Crystal record: Hf3Zr5S4 (Cm)

This crystal was derived from Zr2S (P-3m1) by replacing 37.5% of the Zr by Hf in an ordered pattern.

How was it computed?
Structure relaxed by r2SCAN in a DFT program. Relaxed separately: the hybrid HSE06, PBEsol and the machine-learned potential PET-OMat-S.

Computing times, on virtual CPUs of a shared AMD EPYC server
Method | k-points | One run
r2SCAN | 6×5×5 | 2.9 min on 1 CPU
PBEsol | 6×5×5 | 94 s on 1 CPU
r2SCAN+SOC | 6×5×5 | 3.6 min on 4 CPUs
HSE06 | 6×5×5 | 96 s on 8 CPUs
PET-OMat-S | n/a | under 1 s on 1 CPU
One run is the wall time to compute the 12-atom cell from scratch, at fixed geometry with those k-points, plus any analysis of its bands, orbitals and charges, which differs between methods.

The formation energy's elemental references include the S8 molecule. HSE06 tends to make a metal's bands too wide and its moments too large, so a GGA is often nearer to measurement. The density of states is a broadened average over interpolated bands, and can be 20% or more from the value at the Fermi level itself.

Where are the atoms?
The crystal is monoclinic (Cm). Its primitive cell in fractional coordinates:
a, b, c = 5.676, 6.977, 6.973 Å; α, β, γ = 60.02°, 90°, 89.96°
S 0.9989 0.9985 0.0032
S 0.9989 0.9985 0.4984
S 0.001 0.5 0
S 0.9989 0.503 0.4985
Hf 0.715 0.8334 0.8333
Hf 0.711 0.8337 0.3331
Hf 0.2873 0.1663 0.1668
Zr 0.7137 0.3333 0.8336
Zr 0.7137 0.3333 0.3332
Zr 0.2844 0.1663 0.6669
Zr 0.2886 0.6669 0.6666
Zr 0.2886 0.6669 0.1665

What does the calculation predict?
Property | r2SCAN | HSE06 | PBEsol | PET-OMat-S
Formation energy (eV/atom) | −1.222 | −1.208 | −1.159 | −1.063
Volume per atom (Å³) | 19.93 | 19.74 | 19.34 | 19.97
Bulk modulus (GPa) | n/a | n/a | 134 | 126
Density of states within 0.4 eV of E_F (states/eV per atom) | 0.36 | 0.27 | 0.48 | n/a
Shear modulus (GPa) | n/a | n/a | 53 | 60
Debye temperature from elasticity (K) | n/a | n/a | 320 | 342

It has no band gap in r2SCAN, and the states at the Fermi level are mainly Zr d and Hf d. It has none in HSE06 either.

What is known of its stability?
At 0 K, r2SCAN finds no imaginary vibration at the zone centre.